Trigonal ZnPbSn2O6 from first principles

This crystal was derived from ZnSnO3 (C2/c; itself made from ZnSiO3 by substitution) by relaxing it anew from a structure of space group R3c, then replacing 50% of the Zn by Cd in an ordered pattern, then replacing Cd by Pb.

VASP relaxed the cell in r2SCAN, with PBE PAW potentials (O, Zn, Sn_d, Pb_d), a 520 eV cutoff, Gaussian smearing of 0.1 eV. That geometry also served for the hybrid HSE06@PBE (GPAW). A copy was also relaxed with PBEsol (VASP).

Computing times, on virtual CPUs of a shared Intel Xeon server
Method | k-points | One run
r2SCAN (VASP) | 8×8×8 | not given
r2SCAN (GPAW) | 8×8×8 | 9.2 min on 8 CPUs
PBEsol (VASP) | 8×8×8 | not given
revTPSS (VASP) | 8×8×8 | not given
HSE06@PBE (GPAW) | 4×4×4 | 9.2 min on 6 CPUs
One run is the wall time to compute the 10-atom cell from scratch, at fixed geometry with those k-points, plus any analysis of its bands, orbitals and charges, which differs between methods.

Spin-orbit coupling is left out of the properties listed below, though the crystal holds Pb.

data_ZnPbSn2O6
_symmetry_space_group_name_H-M 'R3'
_symmetry_Int_Tables_number 146
_cell_length_a 5.539
_cell_length_b 5.539
_cell_length_c 14.259
_cell_angle_alpha 90
_cell_angle_beta 90
_cell_angle_gamma 120
loop_
_atom_site_label
_atom_site_fract_x
_atom_site_fract_y
_atom_site_fract_z
O1 0.0876 0.3126 0.0957
O2 0.0057 0.6348 0.2556
Pb1 0 0 0.7414
Zn1 0 0 0.2076
Sn1 0 0 0.9963
Sn2 0 0 0.5035

Zn has 6 O at 2.15 to 2.22 Å; Sn has 6 O at 2.04 to 2.12 Å; Pb has 3 O at 2.41 Å.

Band gap (eV): r2SCAN gives 1.36, HSE06@PBE gives 1.92, PBEsol gives 0.80
Formation energy (eV/atom): r2SCAN gives −1.613, PBEsol gives −1.494
Volume per atom (Å³): r2SCAN gives 12.63, PBEsol gives 12.62
Harmonic-mean electron mass (m_e): r2SCAN gives 0.423, PBEsol gives 0.491
Harmonic-mean hole mass (m_e): r2SCAN gives 1.81, PBEsol gives 1.74

In r2SCAN the gap is indirect; the valence edge is mainly O p and Pb s.

At 0 K, the machine-learned potential MACE-MPA-0 finds no imaginary vibration in a supercell of 80 atoms.